Cubic Zr2Ni21B6 from first principles

The starting structure is Materials Project mp-5172.

VASP relaxed the atoms and the lattice in PBE, with PBE PAW potentials (B, Ni_pv, Zr_sv), a 520 eV cutoff, Gaussian smearing of 0.1 eV and 4×4×4 k-points along the computed cell's own vectors. The spins are collinear and spin–orbit coupling is left out, so no moment has an orbital part. An atom's moment is the part within a sphere round it, so the atoms' moments needn't add up to the cell's.

Computing times, on virtual CPUs of a shared server
Method | k-points | Work | Runs | Total CPU time
PBE (VASP) | 4×4×4 | 1 cell of 29 atoms, relaxed | 2 | 90 min
A total includes any relaxation, mostly from another method's geometry, and further runs for band edges, spin states, other properties or references, whose cells and meshes can differ.

The PBE formation energy is against the pure elements, each relaxed by the same method, and has no fitted corrections. In a test on known compounds, such values lay typically 0.05 eV per atom from measured enthalpies, and over 0.18 in one case of ten. It doesn't show whether the crystal is stable against other compounds.

Property | Method and value
Net spin moment of the 29-atom cell | PBE gives 0.00 μB
Formation energy | PBE gives −0.378 eV/atom
Volume | PBE gives 10.20 Å³ per atom

In PBE the state given has no atom with a moment of 0.1 μB or more, and no gap or one of under 0.1 eV. Its spins started with sizes of 1.5 μB on Ni. The crystal was relaxed from a start with parallel spins. No antiparallel start was tried, and one might keep its moments. The relaxation kept the symmetry of the atoms and their starting spins. Any distortions of under 0.02 Å were then averaged out.

The crystal is cubic (Fm-3m). Its 29-atom cell in JSON:
{"lattice_angstrom": [[0.0, 5.2882, 5.2882], [5.2882, 0.0, 5.2882], [5.2882, 5.2882, 0.0]], "species": ["B", "B", "B", "B", "B", "B", "Ni", "Ni", "Ni", "Ni", "Ni", "Ni", "Ni", "Ni", "Ni", "Ni", "Ni", "Ni", "Ni", "Ni", "Ni", "Ni", "Ni", "Ni", "Ni", "Ni", "Ni", "Zr", "Zr"], "fractional": [[0.7315, 0.7315, 0.2685], [0.2685, 0.7315, 0.2685], [0.7315, 0.2685, 0.2685], [0.2685, 0.2685, 0.7315], [0.7315, 0.2685, 0.7315], [0.2685, 0.7315, 0.7315], [0.0, 0.0, 0.0], [0.6139, 0.6139, 0.1582], [0.6139, 0.1582, 0.6139], [0.1582, 0.6139, 0.6139], [0.6139, 0.6139, 0.6139], [0.3861, 0.3861, 0.8418], [0.3861, 0.8418, 0.3861], [0.8418, 0.3861, 0.3861], [0.3861, 0.3861, 0.3861], [0.0, 0.0, 0.3391], [0.6609, 0.0, 0.3391], [0.0, 0.6609, 0.3391], [0.6609, 0.3391, 0.0], [0.0, 0.3391, 0.0], [0.0, 0.3391, 0.6609], [0.3391, 0.6609, 0.0], [0.3391, 0.0, 0.6609], [0.3391, 0.0, 0.0], [0.0, 0.0, 0.6609], [0.0, 0.6609, 0.0], [0.6609, 0.0, 0.0], [0.75, 0.75, 0.75], [0.25, 0.25, 0.25]]}

Spin moments in μB, in the same order of atoms:
PBE: 0.00 0.00 0.00 0.00 0.00 0.00 0.00 0.00 0.00 0.00 0.00 0.00 0.00 0.00 0.00 0.00 0.00 0.00 0.00 0.00 0.00 0.00 0.00 0.00 0.00 0.00 0.00 0.00 0.00

The measured lattice constant a is 10.628 Å (Crystallography Open Database entry 1511632, 1966), while PBE gives 10.576 Å.